As2TaNbO8 (Pm)

This crystal was built from SbTaO4 (Pmn21; itself made from MnO2 by substitution) by replacing Sb by Bi, then replacing 50% of the Ta by Nb in an ordered pattern, then replacing Bi by As.

How was it computed?
We optimised the atoms and lattice with plane-wave PBEsol in GPAW, keeping the symmetry. We then ran the hybrid HSE06@PBE (GPAW) on the result. For comparison we relaxed it with the machine-learned potential SevenNet-0.

Computing times, on virtual CPUs of a shared server
Method | k-points | One run
PBEsol (GPAW) | 9×3×7 | 2.6 min on 6 CPUs
revTPSS (VASP) | 9×3×7 | not given
HSE06@PBE (GPAW) | 5×2×4 | 6.8 min on 4 CPUs
SevenNet-0 | n/a | under 1 s on 1 CPU
One run is the wall time to compute the 12-atom cell from scratch, at fixed geometry with those k-points, plus any analysis of its bands, orbitals and charges, which differs between methods.

A machine-learned potential finds that this structure, once disturbed, distorts and gains at least 89 meV per atom.

What does the calculation predict?
Property | Method and value
Band gap (eV) | PBEsol gives 1.89, HSE06@PBE gives 3.29
Formation energy (eV/atom) | PBEsol gives −1.973, SevenNet-0 gives −1.903
Volume per atom (Å³) | PBEsol gives 12.68, SevenNet-0 gives 14.02

In PBEsol the gap is indirect; the valence edge is mainly O p; the conduction edge is mainly Nb d and Ta d.

What is known of its stability?
At 0 K, SevenNet-0 finds it unstable, with imaginary vibration at the zone centre (down to 162i cm⁻¹).

Where are the atoms?
The crystal is monoclinic (Pm). Its primitive cell in POSCAR format:
As2TaNbO8
1.0
0 -3.1064 0
0.055 0 -10.7141
4.5713 0 -0.0127
O As Nb Ta
8 2 1 1
Direct
0.5 0.9603 0.6971
0 0.474 0.3889
0 0.0355 0.1969
0.5 0.5268 0.8931
0.5 0.8226 0.2481
0 0.7204 0.6693
0.5 0.2724 0.1674
0 0.1734 0.7458
0 0.407 0.0326
0.5 0.6032 0.5324
0.5 0.1231 0.9648
0 0.8815 0.4636

Ta has 6 O at 1.95 to 2.07 Å; Nb has 6 O at 1.85 to 2.14 Å; As has 5 O at 1.79 to 2.20 Å.